Computed properties of P2Pb2O7 (Fd-3m)

P2Pb2O7 was derived from Sb2Pb2O7 (Fd-3m) by replacing Sb by P.

The geometry is from r2SCAN (VASP, 520 eV cutoff) under symmetry constraints. Values from PBE (VASP) and the machine-learned potential SevenNet-0 follow a separate relaxation.

Computing times, on virtual CPUs of a shared server
Method | k-points | Work | Runs | Total CPU time
r2SCAN (VASP) | 5×5×5 | 5 cells of 22 atoms, relaxed | 26 | 3.3 h
PBE (VASP) | 5×5×5 | 5 cells of 22 atoms, relaxed | 21 | 2.8 h
SevenNet-0 | n/a | 5 cells of 22 atoms, relaxed, some with phonons | 46 | 0.4 min
This crystal was computed as one of a series. A total includes any relaxation, mostly from another method's geometry, and further runs for band edges, spin states, other properties or references, whose cells and meshes can differ.

A machine-learned potential finds that this structure, once disturbed, distorts and gains at least 659 meV per atom. The density of states is a broadened average over interpolated bands, and can be 20% or more from the value at the Fermi level itself. The orbitals' densities at the program's own Fermi level add up to more than the r2SCAN density of states. Two such values in three are over 10% too low, and some by half. The formation energy's elemental references include orthorhombic P.

The crystal is cubic (Fd-3m). Its primitive cell in extended XYZ format, in Å:
22
Lattice="3.5231 4.9824 -3.5231 3.5231 4.9824 3.5231 7.0462 0 0" pbc="T T T"
O 2.226 2.491 1.297
O 4.82 2.491 1.297
O 9.272 4.982 -2.226
O 4.82 4.982 -2.226
O 4.82 4.982 2.226
O 10.569 7.474 0
O 7.046 1.834 0
O 2.226 2.491 -1.297
O 4.82 2.491 -1.297
O 9.272 4.982 2.226
O 3.523 0.657 0
O 7.046 4.982 0
O 3.523 4.325 0
O 7.046 8.131 0
P 3.523 3.737 1.762
P 1.762 1.246 0
P 3.523 3.737 -1.762
P 5.285 1.246 0
Pb 7.046 3.737 -1.762
Pb 7.046 3.737 1.762
Pb 5.285 6.228 0
Pb 8.808 6.228 0

At 0 K, SevenNet-0 finds it unstable, with imaginary vibration at the zone centre (down to 456i cm⁻¹).

Property | Method and value
Formation energy (eV/atom) | r2SCAN gives −1.201, PBE gives −1.085, SevenNet-0 gives −1.100
Volume per atom (Å³) | r2SCAN gives 11.24, PBE gives 11.63, SevenNet-0 gives 11.64
Density of states within 0.4 eV of E_F (states/eV per atom) | r2SCAN gives 0.29, PBE gives 0.30

It has no band gap in r2SCAN, and the states at the Fermi level are mainly O p and Pb s.